Relaxed structures: CuZnP2O7

In CuZnP2O7, one O atom in 28 (site 1 of 4) was replaced by N, F or As. All runs used one cell of 44 atoms, in which the atoms and the lattice relaxed.

N substituting for O (site 1 of 4) in CuZnP2O7 (C2), 1 in 28, spin-polarized, relaxed in r2SCAN:
{"group": "C2", "cell": {"a": 12.901, "b": 8.197, "c": 9.516, "beta": 107.82}, "sites": [["Cu", "4c", 0.1227, 0.131, 0.3695], ["Cu", "4c", 0.1355, 0.6312, 0.879], ["N", "2a", 0, 0.9184, 0], ["O", "2b", 0, 0.51, 0.5], ["O", "4c", 0.0644, 0.2796, 0.2022], ["O", "4c", 0.0733, 0.7855, 0.7122], ["O", "4c", 0.0792, 0.5875, 0.217], ["O", "4c", 0.0913, 0.0907, 0.7244], ["O", "4c", 0.1118, 0.9433, 0.5041], ["O", "4c", 0.116, 0.4427, 0.0064], ["O", "4c", 0.1333, 0.9391, 0.2456], ["O", "4c", 0.1358, 0.4504, 0.7417], ["O", "4c", 0.1489, 0.2958, 0.5204], ["O", "4c", 0.1783, 0.0909, 0.0417], ["O", "4c", 0.1856, 0.7856, 0.043], ["O", "4c", 0.1857, 0.6012, 0.5382], ["O", "4c", 0.2457, 0.4054, 0.2573], ["P", "4c", 0.1206, 0.4326, 0.1693], ["P", "4c", 0.1239, 0.4581, 0.5757], ["P", "4c", 0.1285, 0.9365, 0.6708], ["P", "4c", 0.1286, 0.9368, 0.0808], ["Zn", "4c", 0.1032, 0.7489, 0.3721], ["Zn", "4c", 0.1315, 0.2549, 0.8779]]}

N substituting for O (site 1 of 4) in CuZnP2O7 (C2), 1 in 28, spin-polarized, relaxed in PBEsol:
{"group": "C2", "cell": {"a": 12.983, "b": 8.153, "c": 9.484, "beta": 107.37}, "sites": [["Cu", "4c", 0.1253, 0.129, 0.371], ["Cu", "4c", 0.1335, 0.6291, 0.8789], ["N", "2a", 0, 0.9342, 0], ["O", "2b", 0, 0.5049, 0.5], ["O", "4c", 0.0714, 0.2754, 0.2062], ["O", "4c", 0.0744, 0.5873, 0.2123], ["O", "4c", 0.0745, 0.7843, 0.7135], ["O", "4c", 0.0868, 0.0945, 0.7249], ["O", "4c", 0.1101, 0.9442, 0.5036], ["O", "4c", 0.1155, 0.4383, 0.0035], ["O", "4c", 0.1356, 0.4486, 0.7423], ["O", "4c", 0.1401, 0.9381, 0.2521], ["O", "4c", 0.1515, 0.2919, 0.5225], ["O", "4c", 0.1812, 0.7815, 0.044], ["O", "4c", 0.183, 0.6025, 0.534], ["O", "4c", 0.1838, 0.0891, 0.0453], ["O", "4c", 0.2471, 0.42, 0.2561], ["P", "4c", 0.1216, 0.4326, 0.1691], ["P", "4c", 0.1238, 0.4566, 0.5747], ["P", "4c", 0.1246, 0.9387, 0.0811], ["P", "4c", 0.1271, 0.9401, 0.6718], ["Zn", "4c", 0.1022, 0.7496, 0.3688], ["Zn", "4c", 0.1454, 0.2511, 0.8818]]}

F substituting for O (site 1 of 4) in CuZnP2O7 (C2), 1 in 28, spin-polarized, relaxed in r2SCAN:
{"group": "C2", "cell": {"a": 12.765, "b": 8.26, "c": 9.636, "beta": 108.17}, "sites": [["Cu", "4c", 0.1122, 0.6363, 0.8704], ["Cu", "4c", 0.1217, 0.1373, 0.3791], ["F", "2a", 0, 0.8936, 0], ["O", "2b", 0, 0.4025, 0.5], ["O", "4c", 0.0651, 0.7903, 0.7071], ["O", "4c", 0.0731, 0.293, 0.2108], ["O", "4c", 0.0736, 0.0955, 0.71], ["O", "4c", 0.0843, 0.5984, 0.2158], ["O", "4c", 0.1112, 0.4483, 0.0035], ["O", "4c", 0.1157, 0.9457, 0.5078], ["O", "4c", 0.1353, 0.9462, 0.2423], ["O", "4c", 0.137, 0.4435, 0.7449], ["O", "4c", 0.1581, 0.0949, 0.0245], ["O", "4c", 0.1647, 0.5919, 0.5337], ["O", "4c", 0.1855, 0.2877, 0.5453], ["O", "4c", 0.1863, 0.7874, 0.0413], ["O", "4c", 0.2461, 0.924, 0.7584], ["P", "4c", 0.1194, 0.9408, 0.6684], ["P", "4c", 0.1259, 0.4439, 0.1678], ["P", "4c", 0.1269, 0.4359, 0.5818], ["P", "4c", 0.1429, 0.938, 0.0897], ["Zn", "4c", 0.1061, 0.2588, 0.8664], ["Zn", "4c", 0.1301, 0.7558, 0.3801]]}

F substituting for O (site 1 of 4) in CuZnP2O7 (C2), 1 in 28, spin-polarized, relaxed in PBEsol:
{"group": "C2", "cell": {"a": 12.857, "b": 8.249, "c": 9.614, "beta": 108.32}, "sites": [["Cu", "4c", 0.1152, 0.6353, 0.8706], ["Cu", "4c", 0.1273, 0.1365, 0.3799], ["F", "2a", 0, 0.9216, 0], ["O", "2b", 0, 0.4064, 0.5], ["O", "4c", 0.0636, 0.7866, 0.7057], ["O", "4c", 0.0721, 0.2897, 0.2099], ["O", "4c", 0.0766, 0.0939, 0.7138], ["O", "4c", 0.0872, 0.5973, 0.218], ["O", "4c", 0.1107, 0.4474, 0.0023], ["O", "4c", 0.1148, 0.9454, 0.5068], ["O", "4c", 0.1373, 0.9484, 0.2456], ["O", "4c", 0.1386, 0.4423, 0.7474], ["O", "4c", 0.1662, 0.5935, 0.5355], ["O", "4c", 0.1677, 0.1012, 0.031], ["O", "4c", 0.1799, 0.7883, 0.0381], ["O", "4c", 0.1844, 0.2864, 0.5444], ["O", "4c", 0.2461, 0.9137, 0.7584], ["P", "4c", 0.1197, 0.9382, 0.6692], ["P", "4c", 0.1264, 0.4415, 0.1683], ["P", "4c", 0.1272, 0.4361, 0.5819], ["P", "4c", 0.1448, 0.9434, 0.0912], ["Zn", "4c", 0.103, 0.2575, 0.8667], ["Zn", "4c", 0.126, 0.7555, 0.3792]]}

As substituting for O (site 1 of 4) in CuZnP2O7 (C2), 1 in 28, spin-polarized, relaxed in r2SCAN:
{"group": "C2", "cell": {"a": 13.284, "b": 8.231, "c": 9.558, "beta": 104.22}, "sites": [["As", "2a", 0, 0.7928, 0], ["Cu", "4c", 0.0795, 0.6236, 0.8618], ["Cu", "4c", 0.1256, 0.136, 0.3884], ["O", "2b", 0, 0.4259, 0.5], ["O", "4c", 0.0617, 0.792, 0.7178], ["O", "4c", 0.0686, 0.0984, 0.723], ["O", "4c", 0.1004, 0.2946, 0.2362], ["O", "4c", 0.11, 0.4482, 0.0119], ["O", "4c", 0.1106, 0.5989, 0.2404], ["O", "4c", 0.1169, 0.4486, 0.7425], ["O", "4c", 0.1243, 0.9486, 0.5259], ["O", "4c", 0.1472, 0.9533, 0.2662], ["O", "4c", 0.1543, 0.0906, 0.0334], ["O", "4c", 0.1658, 0.5984, 0.5433], ["O", "4c", 0.1727, 0.2925, 0.5456], ["O", "4c", 0.2183, 0.7967, 0.0821], ["O", "4c", 0.2331, 0.9321, 0.7839], ["P", "4c", 0.1176, 0.944, 0.685], ["P", "4c", 0.1181, 0.4459, 0.5833], ["P", "4c", 0.1432, 0.4435, 0.179], ["P", "4c", 0.1478, 0.932, 0.1055], ["Zn", "4c", 0.1309, 0.2535, 0.8803], ["Zn", "4c", 0.1596, 0.7615, 0.3975]]}

As substituting for O (site 1 of 4) in CuZnP2O7 (C2), 1 in 28, spin-polarized, relaxed in PBEsol:
{"group": "C2", "cell": {"a": 13.378, "b": 8.228, "c": 9.547, "beta": 104.09}, "sites": [["As", "2a", 0, 0.7858, 0], ["Cu", "4c", 0.0797, 0.6229, 0.8615], ["Cu", "4c", 0.1266, 0.1354, 0.3886], ["O", "2b", 0, 0.4154, 0.5], ["O", "4c", 0.0642, 0.7922, 0.72], ["O", "4c", 0.068, 0.1011, 0.7218], ["O", "4c", 0.1025, 0.296, 0.2384], ["O", "4c", 0.1083, 0.6033, 0.2373], ["O", "4c", 0.1093, 0.4481, 0.0104], ["O", "4c", 0.1174, 0.4474, 0.743], ["O", "4c", 0.1246, 0.948, 0.525], ["O", "4c", 0.1472, 0.0907, 0.031], ["O", "4c", 0.1477, 0.9528, 0.2671], ["O", "4c", 0.1627, 0.597, 0.5402], ["O", "4c", 0.174, 0.2892, 0.5464], ["O", "4c", 0.218, 0.7974, 0.0791], ["O", "4c", 0.2336, 0.9402, 0.7853], ["P", "4c", 0.1174, 0.4428, 0.5824], ["P", "4c", 0.1182, 0.9461, 0.6857], ["P", "4c", 0.1431, 0.4461, 0.1786], ["P", "4c", 0.1459, 0.9303, 0.1042], ["Zn", "4c", 0.1326, 0.2531, 0.88], ["Zn", "4c", 0.1611, 0.7613, 0.3979]]}
